Relaxed structures: CuAlTe2

In CuAlTe2, one Al atom in 8 was replaced by Zn, Cd or Hg. All runs used one cell of 32 atoms, in which the atoms and the lattice relaxed.

Zn substituting for Al in CuAlTe2 (I-42d), 1 in 8, relaxed in PBE (Quantum ESPRESSO):
{"group": "I-4", "cell": {"a": 8.591, "c": 24.358}, "sites": [["Al", "2a", 0, 0, 0], ["Al", "2c", 0, 0.5, 0.25], ["Al", "2d", 0, 0.5, 0.75], ["Al", "8g", 0.2469, 0.7475, 0.6242], ["Cu", "4e", 0, 0, 0.2516], ["Cu", "4f", 0, 0.5, 0.5014], ["Cu", "8g", 0.2477, 0.749, 0.8749], ["Te", "8g", 0.0038, 0.7531, 0.3134], ["Te", "8g", 0.0041, 0.2549, 0.0624], ["Te", "8g", 0.0041, 0.7563, 0.8115], ["Te", "8g", 0.0055, 0.2541, 0.5628], ["Zn", "2b", 0, 0, 0.5]]}

Cd substituting for Al in CuAlTe2 (I-42d), 1 in 8, relaxed in PBE (Quantum ESPRESSO):
{"group": "I-4", "cell": {"a": 8.624, "c": 24.506}, "sites": [["Al", "2a", 0, 0, 0], ["Al", "2c", 0, 0.5, 0.25], ["Al", "2d", 0, 0.5, 0.75], ["Al", "8g", 0.2448, 0.2505, 0.8746], ["Cd", "2b", 0, 0, 0.5], ["Cu", "4e", 0, 0, 0.2541], ["Cu", "4f", 0, 0.5, 0.5009], ["Cu", "8g", 0.2449, 0.7535, 0.8735], ["Te", "8g", 0.0035, 0.2542, 0.0623], ["Te", "8g", 0.0036, 0.7511, 0.314], ["Te", "8g", 0.0036, 0.7593, 0.8096], ["Te", "8g", 0.0061, 0.2656, 0.5669]]}

Hg substituting for Al in CuAlTe2 (I-42d), 1 in 8, relaxed in PBE (Quantum ESPRESSO):
{"group": "I-4", "cell": {"a": 8.622, "c": 24.511}, "sites": [["Al", "2a", 0, 0, 0], ["Al", "2c", 0, 0.5, 0.25], ["Al", "2d", 0, 0.5, 0.75], ["Al", "8g", 0.2446, 0.2503, 0.8745], ["Cu", "4e", 0, 0, 0.2543], ["Cu", "4f", 0, 0.5, 0.5009], ["Cu", "8g", 0.2449, 0.7538, 0.8733], ["Hg", "2b", 0, 0, 0.5], ["Te", "8g", 0.0034, 0.751, 0.314], ["Te", "8g", 0.0034, 0.254, 0.0623], ["Te", "8g", 0.0036, 0.7594, 0.8094], ["Te", "8g", 0.0067, 0.2671, 0.5672]]}
